Relaxed structures: PtPdSi2

Biaxial strain was applied to PtPdSi2 in the (001) plane. Positive strain is tensile. Indices refer to the conventional cell of the ordered crystal (P21/m). The atoms and the rest of the lattice relaxed, so that the only stress is the imposed one.

PtPdSi2 (P21/m), -1% biaxial strain in the (001) plane, relaxed in PBEsol (VASP):
{"group": "P2_1/m", "cell": {"a": 5.489, "b": 3.515, "c": 6.045, "beta": 90.11}, "sites": [["Pd", "2e", 0.4968, 0.75, 0.312], ["Pt", "2e", 0.0031, 0.25, 0.8068], ["Si", "2e", 0.1763, 0.25, 0.4206], ["Si", "2e", 0.3224, 0.75, 0.9223]]}

PtPdSi2 (P21/m), -2% biaxial strain in the (001) plane, relaxed in PBEsol (VASP):
{"group": "P2_1/m", "cell": {"a": 5.434, "b": 3.479, "c": 6.107, "beta": 90.09}, "sites": [["Pd", "2e", 0.4961, 0.75, 0.3127], ["Pt", "2e", 0.0038, 0.25, 0.8071], ["Si", "2e", 0.1761, 0.25, 0.4223], ["Si", "2e", 0.3239, 0.75, 0.9245]]}

PtPdSi2 (P21/m), -3% biaxial strain in the (001) plane, relaxed in PBEsol (VASP):
{"group": "P2_1/m", "cell": {"a": 5.378, "b": 3.444, "c": 6.173, "beta": 90.07}, "sites": [["Pd", "2e", 0.4956, 0.75, 0.3135], ["Pt", "2e", 0.0042, 0.25, 0.8073], ["Si", "2e", 0.1758, 0.25, 0.424], ["Si", "2e", 0.3252, 0.75, 0.9268]]}

PtPdSi2 (P21/m), -3% biaxial strain in the (001) plane, other dimensions held, relaxed in PBEsol (VASP):
{"group": "P2_1/m", "cell": {"a": 5.378, "b": 3.444, "c": 5.984, "beta": 90.14}, "sites": [["Pd", "2e", 0.4933, 0.75, 0.3143], ["Pt", "2e", 0.0063, 0.25, 0.809], ["Si", "2e", 0.1739, 0.25, 0.422], ["Si", "2e", 0.3273, 0.75, 0.9237]]}
